Relaxed structures: Sr2ScRuO6

One point defect at a time was put into Sr2ScRuO6: O vacancy; Sr vacancy; O interstitial. The perfect cell has 30 atoms. Its lattice was held, and the atoms relaxed.

Sr2ScRuO6 (R-3), spin-polarized, not the ground state, relaxed in r2SCAN:
{"group": "R-3", "cell": {"a": 5.658, "c": 13.715}, "sites": [["O", "18f", 0.0116, 0.5517, 0.2478], ["Ru", "3b", 0, 0, 0.5], ["Sc", "3a", 0, 0, 0], ["Sr", "6c", 0, 0, 0.2506]]}

Sr2ScRuO6 (R-3), spin-polarized, not the ground state, relaxed in PBEsol:
{"group": "R-3", "cell": {"a": 5.63, "c": 13.621}, "sites": [["O", "18f", 0.0114, 0.554, 0.2479], ["Ru", "3b", 0, 0, 0.5], ["Sc", "3a", 0, 0, 0], ["Sr", "6c", 0, 0, 0.2509]]}

A neutral O vacancy in Sr2ScRuO6 (R-3), 30-atom cell, spin-polarized, not the ground state, relaxed in r2SCAN:
29
Lattice="-5.6578 0 0 2.8289 -4.8998 0 0 0 13.7145" pbc="T T T"
Sc -5.625 -0.039 0.004
Sr 0.021 -3.306 1.022
O -3.989 -0.689 1.097
O -2.946 -3.26 1.203
O -1.268 -1.058 1.319
Ru -2.862 -1.673 2.317
O 1.159 -2.302 3.22
Sr -0.085 -0.028 3.278
O -2.851 -0.093 3.543
O -1.816 -2.709 3.706
Sc 0.013 -3.171 4.479
O -0.172 -1.39 5.621
Sr -2.854 -1.521 5.718
O 1.191 -3.939 5.918
Ru 2.756 -4.834 6.875
O -2.394 -3.144 7.642
O -4.225 -0.863 7.826
Sr 0.08 -3.214 8.143
O -1.295 -0.505 8.191
Sc -2.805 -1.62 9.128
O 1.511 -2.73 10.218
O -1.261 -2.365 10.293
Sr -5.624 -0.046 10.382
O -3.043 -0.027 10.356
Ru 0.015 -3.308 11.422
O 0.245 -1.697 12.514
O 1.287 -4.274 12.568
O -1.464 -3.875 12.55
Sr -2.807 -1.67 12.564

A neutral O vacancy in Sr2ScRuO6 (R-3), 30-atom cell, spin-polarized, not the ground state, relaxed in PBEsol:
29
Lattice="-5.6299 0 0 2.8149 -4.8756 0 0 0 13.6211" pbc="T T T"
Sc -5.598 -0.037 0.005
Sr 0.024 -3.289 1.009
O -3.977 -0.662 1.111
O -2.986 -3.245 1.188
O -1.261 -1.078 1.294
Ru -2.841 -1.667 2.306
O 1.171 -2.262 3.243
Sr -0.084 -0.038 3.241
O -2.771 -0.096 3.525
O -1.787 -2.728 3.651
Sc 0.019 -3.166 4.46
Sr -2.83 -1.548 5.644
O -0.214 -1.418 5.612
O 1.214 -3.92 5.895
Ru 2.74 -4.819 6.842
O -2.37 -3.117 7.586
O -4.185 -0.833 7.718
Sr 0.066 -3.209 8.089
O -1.284 -0.477 8.155
Sc -2.796 -1.617 9.07
O 1.49 -2.71 10.124
O -1.269 -2.32 10.23
O -3.063 -0.009 10.255
Sr 0.018 -0.036 10.351
Ru 0.01 -3.286 11.337
O 0.268 -1.69 12.435
O 1.278 -4.277 12.462
O -1.462 -3.844 12.475
Sr -2.795 -1.658 12.492

A neutral Sr vacancy in Sr2ScRuO6 (R-3), 30-atom cell, spin-polarized, not the ground state, relaxed in r2SCAN:
29
Lattice="-5.6578 0 0 2.8289 -4.8998 0 0 0 13.7145" pbc="T T T"
Sc 0 0 0.101
O -3.048 -3.14 1.118
O -1.414 -1.069 1.118
O -4.025 -0.69 1.118
Sr 0 -3.267 1.2
Ru -2.829 -1.633 2.304
O -1.557 -2.533 3.35
O -4.244 -2.285 3.35
O -2.686 -0.082 3.35
Sc 0 -3.267 4.52
Sr -2.829 -1.633 5.632
O -1.329 -4.274 5.807
O 1.537 -3.913 5.807
O -0.208 -1.612 5.807
Ru 0 0 6.81
O -2.615 -3.333 7.97
Sr 0 -3.267 7.998
O -4.408 -0.968 7.97
O -1.463 -0.598 7.97
Sc -2.829 -1.633 9.131
O -0.224 -4.84 10.331
O 1.474 -2.674 10.331
O -1.25 -2.286 10.331
Sr 0 0 10.288
Ru 0 -3.267 11.456
O 1.257 -4.245 12.551
O -1.475 -3.866 12.551
O 0.219 -1.689 12.551
Sr -2.829 -1.633 12.602

A neutral Sr vacancy in Sr2ScRuO6 (R-3), 30-atom cell, spin-polarized, not the ground state, relaxed in PBEsol (doubtful):
29
Lattice="-5.6299 0 0 2.8149 -4.8756 0 0 0 13.6211" pbc="T T T"
Sc 0 0 0.101
O -3.043 -3.128 1.106
O -1.399 -1.071 1.106
O -4.003 -0.676 1.106
Sr 0 -3.25 1.205
Ru -2.815 -1.625 2.287
O -1.551 -2.531 3.335
O -4.232 -2.267 3.335
O -2.662 -0.077 3.335
Sc 0 -3.25 4.484
Sr -2.815 -1.625 5.574
O -1.325 -4.258 5.764
O 1.535 -3.894 5.764
O -0.21 -1.6 5.764
Ru 0 0 6.762
O -2.593 -3.316 7.919
Sr 0 -3.25 7.945
O -4.39 -0.972 7.919
O -1.462 -0.587 7.919
Sc -2.815 -1.625 9.069
Sr 0 0 10.216
O -0.236 -4.815 10.256
O 1.473 -2.672 10.256
O -1.237 -2.264 10.256
Ru 0 -3.25 11.38
O 1.242 -4.235 12.466
O -1.474 -3.834 12.466
O 0.232 -1.682 12.466
Sr -2.815 -1.625 12.53

A neutral O interstitial in Sr2ScRuO6 (R-3), 30-atom cell, spin-polarized, not the ground state, relaxed in r2SCAN:
31
Lattice="-5.6578 0 0 2.8289 -4.8998 0 0 0 13.7145" pbc="T T T"
Sc -5.588 -0.032 0.024
O -1.418 -1.033 1.048
Sr 0.056 -3.327 1.092
O -3.12 -3.229 1.096
O -4.147 -0.717 1.301
Ru -2.768 -1.733 2.274
O -1.392 -2.827 3.038
Sr -5.612 -0.008 3.307
O -2.517 -0.192 3.414
O -4.102 -2.421 3.526
Sc 0.012 -3.415 4.52
O -0.733 -1.593 5.008
O -1.54 -4.309 5.568
Sr -3.019 -1.619 5.758
O 1.397 -4.031 5.987
O -0.014 -1.663 6.25
Ru -2.782 -4.728 7.002
O -2.497 -3.042 7.844
O -4.171 -0.658 8.013
Sr 0.053 -3.283 8.177
O -1.232 -0.41 8.336
Sc -2.741 -1.555 9.22
O 1.466 -2.669 10.225
Sr -2.745 -4.89 10.413
O -1.279 -2.347 10.431
O -0.223 -4.878 10.465
Ru 0.083 -3.27 11.473
O 1.424 -4.239 12.457
O 0.365 -1.667 12.521
Sr -2.745 -1.659 12.62
O -1.313 -3.852 12.695

A neutral O interstitial in Sr2ScRuO6 (R-3), 30-atom cell, spin-polarized, not the ground state, relaxed in PBEsol:
31
Lattice="-5.6299 0 0 2.8149 -4.8756 0 0 0 13.6211" pbc="T T T"
Sc -5.558 -0.032 0.02
O -1.398 -1.046 1.039
Sr 0.052 -3.309 1.079
O -3.121 -3.216 1.089
O -4.116 -0.7 1.293
Ru -2.754 -1.725 2.257
O -1.39 -2.827 3.018
Sr -5.584 -0.012 3.283
O -2.489 -0.188 3.385
O -4.091 -2.394 3.507
Sc 0.013 -3.403 4.491
O -0.753 -1.59 4.968
O -1.531 -4.305 5.517
Sr -3.021 -1.617 5.721
O 1.39 -3.996 5.946
O -0.045 -1.65 6.21
Ru -2.766 -4.705 6.956
O -2.459 -3.018 7.786
O -4.149 -0.671 7.953
Sr 0.056 -3.27 8.129
O -1.229 -0.386 8.293
Sc -2.722 -1.548 9.157
O 1.477 -2.669 10.156
Sr -2.733 -4.868 10.347
O -0.242 -4.849 10.386
O -1.258 -2.308 10.363
Ru 0.086 -3.253 11.395
O 1.409 -4.243 12.374
O 0.388 -1.66 12.443
Sr -2.725 -1.65 12.533
O -1.318 -3.818 12.612
